Relaxed structures: MgSc2In

One point defect at a time was put into MgSc2In: Sc vacancy; In vacancy; Mg interstitial. The perfect cell has 32 atoms. Its lattice was held, and the atoms relaxed.

MgSc2In (Pmmm), relaxed in r2SCAN:
{"group": "Pmmm", "cell": {"a": 3.286, "b": 4.282, "c": 6.439}, "sites": [["In", "1h", 0.5, 0.5, 0.5], ["Mg", "1f", 0.5, 0.5, 0], ["Sc", "2q", 0, 0, 0.2544]]}

MgSc2In (Pmmm), relaxed in PBEsol:
{"group": "Pmmm", "cell": {"a": 3.243, "b": 4.26, "c": 6.367}, "sites": [["In", "1h", 0.5, 0.5, 0.5], ["Mg", "1f", 0.5, 0.5, 0], ["Sc", "2q", 0, 0, 0.2548]]}

A neutral Sc vacancy in MgSc2In (Pmmm), 32-atom cell, relaxed in r2SCAN:
{"group": "Fmm2", "cell": {"a": 13.144, "b": 17.126, "c": 12.879}, "sites": [["In", "16e", 0.1245, 0.1249, 0.7496], ["In", "16e", 0.1262, 0.126, 0.2501], ["Mg", "16e", 0.1232, 0.122, 0.0029], ["Mg", "16e", 0.1251, 0.1233, 0.4994], ["Sc", "4a", 0, 0, 0.356], ["Sc", "4a", 0, 0, 0.6254], ["Sc", "4a", 0, 0, 0.8703], ["Sc", "8b", 0.25, 0.25, 0.1263], ["Sc", "8b", 0.25, 0.25, 0.3744], ["Sc", "8c", 0, 0.2495, 0.6283], ["Sc", "8c", 0, 0.2497, 0.3744], ["Sc", "8d", 0.245, 0, 0.1307], ["Sc", "8d", 0.25, 0, 0.8721]]}

A neutral Sc vacancy in MgSc2In (Pmmm), 32-atom cell, relaxed in PBEsol:
{"group": "Fmm2", "cell": {"a": 12.97, "b": 17.04, "c": 12.734}, "sites": [["In", "16e", 0.1244, 0.125, 0.7497], ["In", "16e", 0.1259, 0.1258, 0.2499], ["Mg", "16e", 0.1232, 0.122, 0.003], ["Mg", "16e", 0.1251, 0.1232, 0.4994], ["Sc", "4a", 0, 0, 0.3566], ["Sc", "4a", 0, 0, 0.6258], ["Sc", "4a", 0, 0, 0.8698], ["Sc", "8b", 0.25, 0.25, 0.1267], ["Sc", "8b", 0.25, 0.25, 0.3741], ["Sc", "8c", 0, 0.2493, 0.6286], ["Sc", "8c", 0, 0.2494, 0.3739], ["Sc", "8d", 0.2455, 0, 0.1308], ["Sc", "8d", 0.25, 0, 0.3718]]}

A neutral In vacancy in MgSc2In (Pmmm), 32-atom cell, relaxed in r2SCAN:
{"group": "Fmmm", "cell": {"a": 12.879, "b": 13.144, "c": 17.126}, "sites": [["In", "4b", 0, 0, 0.5], ["In", "8c", 0, 0.25, 0.25], ["In", "8h", 0, 0.2497, 0], ["In", "8i", 0, 0, 0.2452], ["Mg", "8d", 0.25, 0, 0.25], ["Mg", "8e", 0.25, 0.25, 0], ["Mg", "8f", 0.25, 0.25, 0.25], ["Mg", "8g", 0.2452, 0, 0.5], ["Sc", "32p", 0.1229, 0.1248, 0.3737], ["Sc", "32p", 0.1235, 0.1273, 0.1234]]}

A neutral In vacancy in MgSc2In (Pmmm), 32-atom cell, relaxed in PBEsol:
{"group": "Fmmm", "cell": {"a": 12.734, "b": 12.97, "c": 17.04}, "sites": [["In", "4b", 0, 0, 0.5], ["In", "8c", 0, 0.25, 0.25], ["In", "8h", 0, 0.2498, 0.5], ["In", "8i", 0, 0, 0.2461], ["Mg", "8d", 0.25, 0, 0.25], ["Mg", "8e", 0.25, 0.25, 0], ["Mg", "8f", 0.25, 0.25, 0.25], ["Mg", "8g", 0.246, 0, 0.5], ["Sc", "32p", 0.1227, 0.127, 0.1233], ["Sc", "32p", 0.123, 0.1249, 0.3739]]}

A neutral Mg interstitial in MgSc2In (Pmmm), 32-atom cell, relaxed in r2SCAN:
33
Lattice="-6.5722 0 -6.4395 6.5722 0 -6.4395 0 -8.5632 -6.4395" pbc="T T T"
Mg 0.01 -6.447 -17.685
In -1.88 -6.447 -15.851
Sc 0.026 -8.532 -14.626
Sc 0.026 -4.362 -14.626
Mg -4.711 -6.447 -13.105
Mg -1.664 -2.272 -12.951
Mg -1.606 -6.447 -12.855
Mg 1.66 -6.447 -12.86
Sc 3.414 -8.557 -11.255
Sc -3.352 -4.33 -11.256
Sc 0.029 -4.296 -11.254
Sc 3.414 -4.337 -11.255
Sc 0.033 -0.592 -11.285
In -1.584 -6.447 -9.687
In 1.638 -6.447 -9.682
In -1.694 -2.221 -9.63
In 1.751 -2.225 -9.631
In -4.821 -2.105 -9.631
In 4.879 -2.109 -9.63
In -4.647 -6.447 -9.429
Sc -3.233 -4.249 -8.072
Sc 3.284 -4.248 -8.065
Sc -3.288 -0.082 -8.065
Sc 3.339 -0.082 -8.072
Sc 0.027 -4.291 -8.007
Mg -1.812 -6.447 -6.683
Mg -4.851 -2.277 -6.511
Mg -1.664 -2.058 -6.512
Mg 1.722 -2.054 -6.511
Sc 0.033 -3.738 -4.846
Sc -3.352 -0.001 -4.816
Sc 0.029 -0.034 -4.815
Sc 0.027 -0.039 -1.567

A neutral Mg interstitial in MgSc2In (Pmmm), 32-atom cell, relaxed in PBEsol:
33
Lattice="-6.4852 0 -6.367 6.4852 0 -6.367 0 -8.5201 -6.367" pbc="T T T"
In -1.801 -6.414 -15.718
In 1.868 -6.414 -15.684
Sc 0.029 -8.508 -14.442
Sc 0.029 -4.321 -14.441
Mg -4.561 -6.414 -13.014
Mg 4.631 -6.414 -12.973
Mg -1.64 -2.251 -12.792
Mg -1.561 -6.414 -12.711
Mg 1.615 -6.414 -12.703
Sc -3.31 -8.515 -11.126
Sc -3.31 -4.314 -11.126
Sc 0.023 -4.272 -11.113
Sc 3.347 -4.299 -11.127
Sc 0.014 -0.566 -11.117
In -1.571 -6.414 -9.579
In 1.625 -6.414 -9.59
In -1.666 -2.229 -9.515
In 1.713 -2.22 -9.515
In -4.772 -2.089 -9.515
In 4.819 -2.08 -9.515
Sc -3.213 -4.226 -7.984
Sc 3.274 -4.225 -8
Sc -3.211 -0.084 -8
Sc 3.272 -0.083 -7.984
Sc 0.027 -4.295 -7.9
Mg -4.798 -2.242 -6.425
Mg -1.64 -2.058 -6.425
Mg 1.688 -2.066 -6.425
Mg 0.065 -6.414 -4.872
Sc 0.014 -3.743 -4.75
Sc 3.347 -0.01 -4.76
Sc 0.023 -0.037 -4.746
Sc 0.027 -0.014 -1.533
